Computed properties of NbW3S3Se5 (Cm)

The starting structure is that of WSe2 (P6_3/mmc), with 3/8 of the Se replaced by S and 1/4 of the W replaced by Nb in one ordered arrangement.

Structure relaxed by PBE+D3(BJ) in the program VASP.

Computing times, on virtual CPUs of a shared server
Method | k-points | One run
PBE+D3(BJ) (VASP) | 9×6×9 | 4 min on 8 CPUs
r2SCAN+rVV10 (VASP) | 9×6×9 | 13 min on 6 CPUs
One run is the wall time to compute the 12-atom cell from scratch, at fixed geometry with those k-points, plus any analysis of its bands, orbitals and charges, which differs between methods.

The density of states is a broadened average over interpolated bands, and can be 20% or more from the value at the Fermi level itself. The orbitals' densities at the program's own Fermi level add up to more than the PBE+D3(BJ) density of states. Two such values in three are over 10% too low, and some by half. The formation energy's elemental references include the S8 molecule. The k-mesh alone can make changes of about 3% in the density of states, so its trend here is hardly resolved.

Formation energy (eV/atom): PBE+D3(BJ) gives −0.757
Volume per atom (Å³): PBE+D3(BJ) gives 19.24
Density of states within 0.4 eV of E_F (states/eV per atom): PBE+D3(BJ) gives 0.27

It has no band gap in PBE+D3(BJ), and the states at the Fermi level are mainly W d and Nb d. The tight-binding model GFN1-xTB disagrees on the volume per atom, giving 17.78 Å³.

{"space_group": "Cm (No. 8)", "abc_angstrom": [25.572, 3.267, 5.656], "angles": [90, 102.34, 90], "sites": [["S", "2a", 0.0635, 0, 0.7285], ["S", "2a", 0.1873, 0, 0.8489], ["S", "2a", 0.8126, 0, 0.1475], ["Se", "2a", 0.304, 0, 0.6483], ["Se", "2a", 0.4425, 0, 0.7805], ["Se", "2a", 0.5584, 0, 0.2225], ["Se", "2a", 0.6926, 0, 0.3513], ["Se", "2a", 0.9417, 0, 0.2745], ["Nb", "2a", 0.8731, 0, 0.5466], ["W", "2a", 0.1255, 0, 0.4615], ["W", "2a", 0.3734, 0, 0.0422], ["W", "2a", 0.6254, 0, 0.9477]]}